Relaxed structures: HgCdSeTe

The amount of Sb in HgCdSeTe was varied, by putting it in place of one Te atom in cells of 32 and 16 atoms. In each cell the atoms and the lattice relaxed.

Sb substituting for Te in HgCdSeTe (Pmm2), 12.5% Sb, relaxed in r2SCAN (VASP):
{"group": "Fmm2", "cell": {"a": 18.021, "b": 18.034, "c": 12.683}, "sites": [["Cd", "8d", 0.1253, 0, 0.1338], ["Cd", "8d", 0.1258, 0, 0.6349], ["Cd", "16e", 0.1235, 0.2498, 0.6327], ["Hg", "8c", 0, 0.1147, 0.3731], ["Hg", "8c", 0, 0.1253, 0.8667], ["Hg", "16e", 0.2477, 0.1258, 0.3667], ["Sb", "4a", 0, 0, 0.5096], ["Se", "16e", 0.124, 0.1253, 0.2468], ["Se", "16e", 0.126, 0.1256, 0.749], ["Te", "4a", 0, 0, 0.9995], ["Te", "8b", 0.25, 0.25, 0.001], ["Te", "8c", 0, 0.2486, 0.4969], ["Te", "8d", 0.2499, 0, 0.9985]]}

Sb substituting for Te in HgCdSeTe (Pmm2), 12.5% Sb, relaxed in PBEsol (VASP):
{"group": "Fmm2", "cell": {"a": 17.865, "b": 17.877, "c": 12.575}, "sites": [["Cd", "8d", 0.1251, 0, 0.1341], ["Cd", "8d", 0.1253, 0, 0.6339], ["Cd", "16e", 0.1238, 0.2498, 0.6328], ["Hg", "8c", 0, 0.1165, 0.3722], ["Hg", "8c", 0, 0.1252, 0.8663], ["Hg", "16e", 0.2484, 0.1256, 0.3666], ["Sb", "4a", 0, 0, 0.5079], ["Se", "16e", 0.1242, 0.1253, 0.2477], ["Se", "16e", 0.1258, 0.1254, 0.749], ["Te", "4a", 0, 0, 0.9998], ["Te", "8b", 0.25, 0.25, 0.0009], ["Te", "8c", 0, 0.2488, 0.4975], ["Te", "8d", 0.2497, 0, 0.9991]]}

Sb substituting for Te in HgCdSeTe (Pmm2), 25% Sb, relaxed in r2SCAN (VASP):
16
Lattice="4.4364 4.4367 6.5226 -4.4364 4.4367 -6.5226 -4.4364 4.4367 6.5226" pbc="T T T"
Sb -2.218 4.437 -1.477
Cd -4.392 8.873 0.07
Cd -0.044 8.873 0.07
Cd 0.046 4.437 0.155
Se 0.027 2.198 1.604
Se -4.464 6.676 1.604
Se 0.027 6.676 1.604
Hg -2.218 2.242 3.115
Hg -2.218 6.631 3.115
Hg -6.655 6.862 3.23
Hg -6.655 10.884 3.23
Te 2.218 4.437 4.799
Te -2.218 4.437 4.881
Te -2.218 8.873 4.855
Cd -0.046 8.873 6.678
Se -0.027 6.634 8.126

Sb substituting for Te in HgCdSeTe (Pmm2), 25% Sb, relaxed in PBEsol (VASP):
16
Lattice="4.4232 4.4064 6.4204 -4.4232 4.4064 -6.4204 -4.4232 4.4064 6.4204" pbc="T T T"
Sb -2.212 4.406 -1.474
Cd 0.028 4.406 0.136
Cd -4.385 8.813 0.073
Cd -0.038 8.813 0.073
Se 0.021 2.188 1.586
Se -4.444 6.625 1.586
Se 0.021 6.625 1.586
Hg -2.212 2.215 3.075
Hg -2.212 6.597 3.075
Hg -6.635 6.781 3.161
Hg -6.635 10.845 3.161
Te 2.212 4.406 4.735
Te -2.212 4.406 4.812
Te -2.212 8.813 4.795
Cd -0.028 8.813 6.557
Se -0.021 6.594 8.006
